Relaxed structures: TiO2

One point defect at a time was put into TiO2: O vacancy; O interstitial. The perfect cell has 27 atoms. Its lattice was held, and the atoms relaxed.

A neutral O vacancy in TiO2 (P6222), 27-atom cell, relaxed in PBEsol (VASP):
{"group": "C2", "cell": {"a": 13.789, "b": 9.895, "c": 8.486, "beta": 113.21}, "sites": [["O", "2b", 0, 0.7215, 0.5], ["O", "4c", 0.0012, 0.3918, 0.1808], ["O", "4c", 0.0521, 0.1086, 0.3086], ["O", "4c", 0.1146, 0.6028, 0.0725], ["O", "4c", 0.1486, 0.8931, 0.1642], ["O", "4c", 0.1695, 0.7812, 0.848], ["O", "4c", 0.1696, 0.2226, 0.7969], ["O", "4c", 0.1804, 0.8908, 0.527], ["O", "4c", 0.2177, 0.6039, 0.6092], ["Ti", "2a", 0, 0.4932, 0], ["Ti", "4c", 0.0291, 0.2544, 0.7038], ["Ti", "4c", 0.1405, 0.7488, 0.6224], ["Ti", "4c", 0.1659, 0.9999, 0.3474], ["Ti", "4c", 0.1913, 0.751, 0.0708]]}

A neutral O interstitial in TiO2 (P6222), 27-atom cell, relaxed in PBEsol (VASP):
28
Lattice="-2.8565 -4.9475 6.2748 5.7129 0 6.2748 -2.8565 4.9475 6.2748" pbc="T T T"
Ti 2.958 -0.024 4.145
O 1.9 1.022 5.176
O -1.777 -0.922 5.397
Ti -1.327 -2.364 6.356
O 0.037 2.177 7.153
O -2.791 -2.824 7.345
O -2.843 2.883 7.401
O -0.087 -1.887 7.583
Ti -1.339 2.427 8.3
Ti 1.432 -2.373 8.433
O -1.678 0.868 9.15
O 1.075 -3.904 9.332
O -3.841 -1.005 9.388
O 3.911 1.11 9.457
O -0.881 3.744 9.457
O 1.904 -1.056 9.58
Ti -2.711 0.033 10.377
Ti 2.907 0.082 10.554
O -1.687 -1.077 11.336
O -4.134 0.912 11.504
O -2.827 1.666 11.504
O 1.208 3.996 11.504
O 1.835 1.135 11.556
Ti -1.332 -2.471 12.453
Ti 1.458 2.574 12.588
O 0.061 -2.115 13.551
O -0.055 2.312 13.55
Ti 1.481 -2.443 14.641
